Relaxed structures: Mg2CoO4

In Mg2CoO4, one Co atom in 4 was replaced by Ni or Pd. All runs used one cell of 28 atoms, in which the atoms and the lattice relaxed.

Ni substituting for Co in Mg2CoO4 (Fd-3m), 1 in 4, spin-polarized, relaxed in PBE (VASP):
{"group": "P-4m2", "cell": {"a": 5.945, "c": 8.411}, "sites": [["Co", "1c", 0.5, 0.5, 0.5], ["Co", "2g", 0, 0.5, 0.7501], ["Mg", "4j", 0, 0.2501, 0.3747], ["Mg", "4k", 0.2496, 0.5, 0.1249], ["Ni", "1a", 0, 0, 0], ["O", "4j", 0, 0.2478, 0.6237], ["O", "4j", 0, 0.255, 0.1278], ["O", "4k", 0.2472, 0.5, 0.3738], ["O", "4k", 0.2527, 0.5, 0.8761]]}

Pd substituting for Co in Mg2CoO4 (Fd-3m), 1 in 4, spin-polarized, relaxed in PBE (VASP) (doubtful):
{"group": "P-4m2", "cell": {"a": 5.974, "c": 8.492}, "sites": [["Co", "1c", 0.5, 0.5, 0.5], ["Co", "2g", 0, 0.5, 0.75], ["Mg", "4j", 0, 0.2518, 0.3789], ["Mg", "4k", 0.2542, 0.5, 0.1274], ["O", "4j", 0, 0.2477, 0.6241], ["O", "4j", 0, 0.2689, 0.1385], ["O", "4k", 0.2492, 0.5, 0.3758], ["O", "4k", 0.2513, 0.5, 0.8774], ["Pd", "1a", 0, 0, 0]]}
